Relaxed structures: Ga4P2AsSb

Films of Ga4P2AsSb with (11-20) faces were cut to different thicknesses. Each has the bulk's composition, and bare surfaces. The in-plane lattice was held at the bulk's, and all atoms relaxed.

Ga4P2AsSb (R3m), relaxed in r2SCAN:
{"group": "R3m", "cell": {"a": 4.012, "c": 39.415}, "sites": [["As", "3a", 0, 0, 0.5001], ["Ga", "3a", 0, 0, 0.0674], ["Ga", "3a", 0, 0, 0.3071], ["Ga", "3a", 0, 0, 0.5624], ["Ga", "3a", 0, 0, 0.8126], ["P", "3a", 0, 0, 0.2475], ["P", "3a", 0, 0, 0.7526], ["Sb", "3a", 0, 0, 0.0004]]}

The (11-20) surface of Ga4P2AsSb (R3m), 4.1 Å film, relaxed in r2SCAN:
16
Lattice="13.3411 0.0026 0 -1.2081 6.844 0 0 0 15.0317" pbc="T T F"
Sb 12.655 3.235 5.995
As 5.364 6.657 6.292
P 2.996 1.457 6.452
P 8.943 4.985 6.465
Ga 0.803 1.449 7.235
Ga 10.295 3.222 7.183
Ga 6.762 4.926 7.259
Ga 3.143 6.59 7.265
Ga 7.366 1.504 7.772
Ga 3.747 3.168 7.766
Ga 0.199 4.871 7.797
Ga 9.691 6.644 7.849
P 9.547 1.563 8.567
P 2.392 4.879 8.58
As 5.968 3.235 8.739
Sb 12.051 6.657 9.036

The (11-20) surface of Ga4P2AsSb (R3m), 6.1 Å film, relaxed in r2SCAN:
24
Lattice="13.3411 0.0026 0 -1.2081 6.844 0 0 0 17.0634" pbc="T T F"
Sb -0.609 3.509 6.061
As 6.668 0.018 6.314
P 3.145 1.699 6.428
P 9.005 5.1 6.426
Ga 0.861 1.479 6.765
Ga 10.245 3.173 6.925
Ga 6.748 4.901 6.913
Ga 3.135 6.607 6.968
Ga 7.197 1.086 8.532
P 9.558 1.536 8.532
Ga 3.548 2.803 8.532
As 5.978 3.247 8.532
Ga 0.064 4.416 8.532
P 2.409 4.948 8.532
Ga 9.425 6.195 8.532
Sb 12.041 6.663 8.532
Ga 10.245 3.173 10.139
Ga 3.135 6.607 10.095
Ga 6.748 4.901 10.151
Ga 0.861 1.479 10.298
P 3.145 1.699 10.635
P 9.005 5.1 10.637
As 6.668 0.018 10.749
Sb -0.609 3.509 11.002

The (11-20) surface of Ga4P2AsSb (R3m), 8.1 Å film, relaxed in r2SCAN:
32
Lattice="13.3411 0.0026 0 -1.2081 6.844 0 0 0 19.0951" pbc="T T F"
Sb 12.707 3.487 5.921
As 6.675 0.013 6.302
P 3.158 1.715 6.487
P 9.003 5.107 6.511
Ga 0.863 1.565 6.85
Ga 10.298 3.217 7.03
Ga 6.753 4.946 7.061
Ga 3.182 6.655 7.091
Ga 0.116 4.536 8.265
Ga 7.241 1.172 8.41
Ga 3.563 2.872 8.513
Ga 9.478 6.29 8.507
P 9.578 1.593 8.576
As 5.998 3.292 8.64
P 2.428 5.002 8.569
Sb 12.09 6.734 8.601
P 3.032 1.58 10.526
Sb 12.695 3.312 10.494
P 8.973 5.015 10.519
As 5.394 6.714 10.455
Ga 10.082 2.868 10.588
Ga 2.959 6.294 10.582
Ga 6.637 4.594 10.685
Ga 0.72 1.114 10.83
Ga 7.357 1.524 12.034
Ga 3.786 3.233 12.004
Ga 9.694 6.639 12.065
Ga 0.259 4.987 12.245
P 9.607 1.685 12.584
P 2.554 5.137 12.608
As 6.071 3.435 12.793
Sb 13.311 0.065 13.174

The (11-20) surface of Ga4P2AsSb (R3m), 10.2 Å film, relaxed in r2SCAN:
40
Lattice="13.3411 0.0026 0 -1.2081 6.844 0 0 0 21.1268" pbc="T T F"
Sb -0.626 3.548 5.959
As 6.693 0.051 6.362
P 3.193 1.752 6.512
P 9.019 5.128 6.536
Ga 0.89 1.605 6.765
Ga 10.304 3.233 7.057
Ga 6.771 4.967 7.051
Ga 3.194 6.682 7.118
Ga 0.115 4.562 8.333
Sb 12.08 6.755 8.447
Ga 7.236 1.175 8.504
P 9.578 1.594 8.608
Ga 3.582 2.885 8.566
As 6.002 3.301 8.597
P 2.437 5.012 8.593
Ga 9.482 6.292 8.558
Ga 0.765 1.181 10.563
P 3.074 1.631 10.563
Ga 10.092 2.893 10.563
Sb 12.71 3.364 10.563
Ga 6.646 4.627 10.563
P 8.982 5.051 10.563
Ga 2.959 6.312 10.563
As 5.412 6.764 10.563
P 9.578 1.594 12.519
As 6.002 3.301 12.529
P 2.437 5.012 12.534
Ga 7.236 1.175 12.622
Ga 3.582 2.885 12.561
Ga 9.482 6.292 12.569
Sb 12.08 6.755 12.68
Ga 0.115 4.562 12.793
Ga 3.194 6.682 14.009
Ga 10.304 3.233 14.07
Ga 6.771 4.967 14.076
Ga 0.89 1.605 14.361
P 3.193 1.752 14.615
P 9.019 5.128 14.59
As 6.693 0.051 14.765
Sb -0.626 3.548 15.168
